Relaxed structures: Ba4PBiO

In Ba4PBiO, every Ba atom was replaced by Sr or Pb. Each began in the structure of Ba4PBiO, and the atoms and the lattice relaxed within its symmetry.

Pb4PBiO (I4mm), unstable to distortion according to a learned potential, relaxed in PBEsol:
{"group": "I4mm", "cell": {"a": 4.762, "c": 16.572}, "sites": [["Bi", "2a", 0, 0, 0.1961], ["O", "2a", 0, 0, 0.8608], ["P", "2a", 0, 0, 0.4682], ["Pb", "2a", 0, 0, 0.6368], ["Pb", "2a", 0, 0, 0.9997], ["Pb", "4b", 0, 0.5, 0.3369]]}

Pb4PBiO (I4mm), unstable to distortion according to a learned potential, relaxed in HSE06:
{"group": "I4mm", "cell": {"a": 4.802, "c": 16.781}, "sites": [["Bi", "2a", 0, 0, 0.1971], ["O", "2a", 0, 0, 0.8621], ["P", "2a", 0, 0, 0.4712], ["Pb", "2a", 0, 0, 0.6357], ["Pb", "2a", 0, 0, 0.9976], ["Pb", "4b", 0, 0.5, 0.3359]]}

Pb4PBiO (I4mm), held on the lattice of Ba4PBiO, relaxed in r2SCAN:
{"group": "I4mm", "cell": {"a": 5.179, "c": 18.376}, "sites": [["Bi", "2a", 0, 0, 0.2171], ["O", "2a", 0, 0, 0.8617], ["P", "2a", 0, 0, 0.4861], ["Pb", "2a", 0, 0, 0.6261], ["Pb", "2a", 0, 0, 0.9819], ["Pb", "4b", 0, 0.5, 0.3312]]}

Pb4PBiO (I4mm), held on the lattice of Ba4PBiO, relaxed in PBEsol:
{"group": "I4mm", "cell": {"a": 5.103, "c": 18.156}, "sites": [["Bi", "2a", 0, 0, 0.213], ["O", "2a", 0, 0, 0.8612], ["P", "2a", 0, 0, 0.4819], ["Pb", "2a", 0, 0, 0.628], ["Pb", "2a", 0, 0, 0.9845], ["Pb", "4b", 0, 0.5, 0.3334]]}

Pb4PBiO (I4mm), held on the lattice of Ba4PBiO, relaxed in HSE06:
{"group": "I4mm", "cell": {"a": 5.166, "c": 18.35}, "sites": [["Bi", "2a", 0, 0, 0.2176], ["O", "2a", 0, 0, 0.8628], ["P", "2a", 0, 0, 0.4845], ["Pb", "2a", 0, 0, 0.6243], ["Pb", "2a", 0, 0, 0.9823], ["Pb", "4b", 0, 0.5, 0.332]]}
